Orthorhombic Na3CuVO4 from first principles

The starting structure is that of K3Cu2O4 (Cmcm), with the Cu on one of its sites replaced by V, and K replaced by Na.

Method
VASP relaxed the atoms and the lattice in PBE+U, with PBE PAW potentials (O, Na_pv, V_pv, Cu), a 520 eV cutoff, Gaussian smearing of 0.05 eV, U = 3.25 eV on V d and 5×5×2 k-points along the computed cell's own vectors. r2SCAN was run once at that geometry, with no U, from the same starting spins. The spins are collinear and spin–orbit coupling is left out, so no moment has an orbital part. An atom's moment is the part within a sphere round it, so the atoms' moments needn't add up to the cell's. In a test, a search of spin orders like the one below ended with antiparallel spins for three in four known antiferromagnets, and with parallel ones for seven in eight ferromagnets.

Computing times, on virtual CPUs of a shared Intel Xeon server
Method | k-points | Work | Runs | Total CPU time
PBE+U (VASP) | 5×5×2 | 1 cell of 18 atoms, relaxed | 6 | 87 min
r2SCAN (VASP) | 5×5×2 | 1 cell of 18 atoms, fixed geometry | 1 | 69 min
A total includes any relaxation, mostly from another method's geometry, and further runs for band edges, spin states, other properties or references, whose cells and meshes can differ.

A machine-learned potential finds that the relaxed structure, once disturbed, distorts and gains about 169 meV per atom or more. The PBE+U formation energy is against the pure elements, each relaxed by the same method but with no U on V. It includes the fitted corrections of Wang et al. (2021) that the Materials Project uses: −0.687 eV for each O and −1.700 eV for each V. In a test on known compounds, such values lay typically 0.05 eV per atom from measured enthalpies, and over 0.18 in one case of ten. It doesn't show whether the crystal is stable against other compounds.

Structure
The crystal is orthorhombic (Cmcm). Its 18-atom cell in fractional coordinates:
a, b, c = 5.1, 5.1, 10.53 Å; α, β, γ = 90°, 90°, 110.51°
O 0.3116 0.1358 0.1199
O 0.1358 0.3116 0.8801
O 0.3116 0.1358 0.3801
O 0.1358 0.3116 0.6199
O 0.6884 0.8642 0.8801
O 0.8642 0.6884 0.1199
O 0.6884 0.8642 0.6199
O 0.8642 0.6884 0.3801
Na 0.6417 0.3583 0.9352
Na 0.3583 0.6417 0.0648
Na 0.6417 0.3583 0.5648
Na 0.3583 0.6417 0.4352
Na 0.304 0.696 0.75
Na 0.696 0.304 0.25
V 0.9258 0.0742 0.75
V 0.0742 0.9258 0.25
Cu 0 0 0
Cu 0 0 0.5

Spin moments in μB, in the same order of atoms:
PBE+U: 0.09 0.09 −0.09 −0.09 0.09 0.09 −0.09 −0.09 0.00 0.00 0.00 0.00 0.00 0.00 0.00 0.00 0.48 −0.48
r2SCAN: 0.10 0.10 −0.10 −0.10 0.10 0.10 −0.10 −0.10 0.00 0.00 0.00 0.00 0.00 0.00 0.00 0.00 0.55 −0.55

Results
Net spin moment of the 18-atom cell: PBE+U gives 0.00 μB, r2SCAN gives 0.00 μB
Formation energy: PBE+U gives −1.645 eV/atom
Volume: PBE+U gives 14.25 Å³ per atom

In PBE+U the state given has antiparallel spins that cancel, and a gap at the computed k-points. Its spins started with sizes of 1 μB on Cu. The crystal was first relaxed from a start with parallel spins, and one other pattern of signs was then tried at that geometry. That lay 43 meV per atom of Cu below the first state, so it was relaxed in its turn and is the one given. The first had parallel spins, with a net moment of 2.00 μB for this cell. An order that wasn't tried may lie lower. The relaxation kept the symmetry of the atoms and their starting spins. Any distortions of under 0.02 Å were then averaged out.